Relaxed structures: TaNbC

The Nb and Ta atoms of TaNbC were arranged in different patterns on the sites that they share. All patterns used one cell of 15 atoms with 10 of these sites, and the atoms and the lattice relaxed.

TaNbC (P3m1), P3m1 order with 40% unlike pairs, relaxed in PBE (GPAW):
{"group": "P3m1", "cell": {"a": 3.127, "c": 24.877}, "sites": [["C", "1a", 0, 0, 0.1999], ["C", "1a", 0, 0, 0.3998], ["C", "1a", 0, 0, 0.6001], ["C", "1a", 0, 0, 0.8001], ["C", "1a", 0, 0, 0.9998], ["Nb", "1b", "1/3", "2/3", 0.0502], ["Nb", "1b", "1/3", "2/3", 0.2502], ["Nb", "1b", "1/3", "2/3", 0.4502], ["Nb", "1b", "1/3", "2/3", 0.8501], ["Nb", "1c", "2/3", "1/3", 0.7501], ["Ta", "1b", "1/3", "2/3", 0.6506], ["Ta", "1c", "2/3", "1/3", 0.1498], ["Ta", "1c", "2/3", "1/3", 0.3498], ["Ta", "1c", "2/3", "1/3", 0.5496], ["Ta", "1c", "2/3", "1/3", 0.9497]]}

TaNbC (P3m1), P3m1 order with 50% unlike pairs, relaxed in PBE (GPAW):
{"group": "P3m1", "cell": {"a": 3.127, "c": 4.976}, "sites": [["C", "1a", 0, 0, 0.9981], ["Nb", "1b", "1/3", "2/3", 0.25], ["Ta", "1c", "2/3", "1/3", 0.7477]]}

TaNbC (P3m1), P3m1 order with 30% unlike pairs, relaxed in PBE (GPAW):
{"group": "P3m1", "cell": {"a": 3.127, "c": 24.88}, "sites": [["C", "1a", 0, 0, 0.2], ["C", "1a", 0, 0, 0.3998], ["C", "1a", 0, 0, 0.6], ["C", "1a", 0, 0, 0.7993], ["C", "1a", 0, 0, 0.9993], ["Nb", "1b", "1/3", "2/3", 0.0496], ["Nb", "1b", "1/3", "2/3", 0.25], ["Nb", "1b", "1/3", "2/3", 0.4502], ["Nb", "1b", "1/3", "2/3", 0.8496], ["Nb", "1c", "2/3", "1/3", 0.15], ["Ta", "1b", "1/3", "2/3", 0.6504], ["Ta", "1c", "2/3", "1/3", 0.3497], ["Ta", "1c", "2/3", "1/3", 0.5496], ["Ta", "1c", "2/3", "1/3", 0.7492], ["Ta", "1c", "2/3", "1/3", 0.9492]]}

TaNbC (P3m1), P3m1 order with 10% unlike pairs, relaxed in PBE (GPAW):
{"group": "P3m1", "cell": {"a": 3.127, "c": 24.88}, "sites": [["C", "1a", 0, 0, 0.1997], ["C", "1a", 0, 0, 0.4001], ["C", "1a", 0, 0, 0.6001], ["C", "1a", 0, 0, 0.7996], ["C", "1a", 0, 0, 0.999], ["Nb", "1b", "1/3", "2/3", 0.0492], ["Nb", "1b", "1/3", "2/3", 0.2497], ["Nb", "1b", "1/3", "2/3", 0.4502], ["Nb", "1c", "2/3", "1/3", 0.1496], ["Nb", "1c", "2/3", "1/3", 0.3502], ["Ta", "1b", "1/3", "2/3", 0.6506], ["Ta", "1b", "1/3", "2/3", 0.85], ["Ta", "1c", "2/3", "1/3", 0.5497], ["Ta", "1c", "2/3", "1/3", 0.7492], ["Ta", "1c", "2/3", "1/3", 0.9488]]}
